Relaxed structures: AgCu3Al3

The amount of Sn in AgCu3Al3 was varied, by putting it in place of one Al atom (next to 3 Ag and 9 Al) in cells of 28 and 14 atoms. In each cell the atoms and the lattice relaxed.

Sn substituting for Al (next to 3 Ag and 9 Al) in AgCu3Al3 (R3m), 8.33% Sn, relaxed in r2SCAN:
{"group": "R3m", "cell": {"a": 5.556, "c": 45.799}, "sites": [["Ag", "3a", 0, 0, 0.3536], ["Ag", "9b", 0.003, 0.5015, 0.3489], ["Al", "3a", 0, 0, 0.5084], ["Al", "3a", 0, 0, 0.7892], ["Al", "9b", 0.0008, 0.5004, 0.5078], ["Al", "9b", 0.167, 0.3341, 0.4041], ["Al", "9b", 0.1685, 0.337, 0.1243], ["Cu", "3a", 0, 0, 0.2178], ["Cu", "3a", 0, 0, 0.6347], ["Cu", "3a", 0, 0, 0.928], ["Cu", "9b", 0.0021, 0.5011, 0.927], ["Cu", "9b", 0.1682, 0.3363, 0.5516], ["Cu", "9b", 0.1718, 0.3436, 0.969], ["Sn", "3a", 0, 0, 0.0698]]}

Sn substituting for Al (next to 3 Ag and 9 Al) in AgCu3Al3 (R3m), 8.33% Sn, relaxed in PBEsol:
{"group": "R3m", "cell": {"a": 5.539, "c": 45.714}, "sites": [["Ag", "3a", 0, 0, 0.3524], ["Ag", "9b", 0.0026, 0.5013, 0.3491], ["Al", "3a", 0, 0, 0.509], ["Al", "3a", 0, 0, 0.7884], ["Al", "9b", 0.0011, 0.5006, 0.5083], ["Al", "9b", 0.1669, 0.3338, 0.4026], ["Al", "9b", 0.1689, 0.3378, 0.1242], ["Cu", "3a", 0, 0, 0.2183], ["Cu", "3a", 0, 0, 0.6351], ["Cu", "3a", 0, 0, 0.9282], ["Cu", "9b", 0.002, 0.501, 0.9274], ["Cu", "9b", 0.1681, 0.3362, 0.5521], ["Cu", "9b", 0.1705, 0.341, 0.9693], ["Sn", "3a", 0, 0, 0.0698]]}

Sn substituting for Al (next to 3 Ag and 9 Al) in AgCu3Al3 (R3m), 16.7% Sn, relaxed in r2SCAN:
14
Lattice="2.8302 0 0 -1.4151 2.451 0 0 1.634 30.6144" pbc="T T T"
Al 1.401 0.708 1.609
Sn 1.401 0.708 4.583
Ag 1.401 2.342 7.292
Cu 1.401 0.708 9.446
Cu -0.014 1.525 11.315
Cu 1.401 2.342 13.227
Al -0.014 3.159 15.175
Al -0.014 1.525 17.452
Al 1.401 2.342 19.714
Ag -0.014 3.159 21.977
Cu -0.014 1.525 24.145
Cu 1.401 2.342 26.018
Cu -0.014 3.159 27.932
Al 1.401 3.976 29.899

Sn substituting for Al (next to 3 Ag and 9 Al) in AgCu3Al3 (R3m), 16.7% Sn, relaxed in PBEsol:
14
Lattice="2.8216 0 0 -1.4108 2.4436 0 0 1.629 30.4523" pbc="T T T"
Al 1.397 0.706 1.649
Sn 1.397 0.706 4.594
Ag 1.397 2.335 7.23
Cu 1.397 0.706 9.361
Cu -0.014 1.52 11.224
Cu 1.397 2.335 13.124
Al -0.014 3.149 15.067
Al -0.014 1.52 17.359
Al 1.397 2.335 19.639
Ag -0.014 3.149 21.876
Cu -0.014 1.52 24.02
Cu 1.397 2.335 25.886
Cu -0.014 3.149 27.79
Al 1.397 3.964 29.748
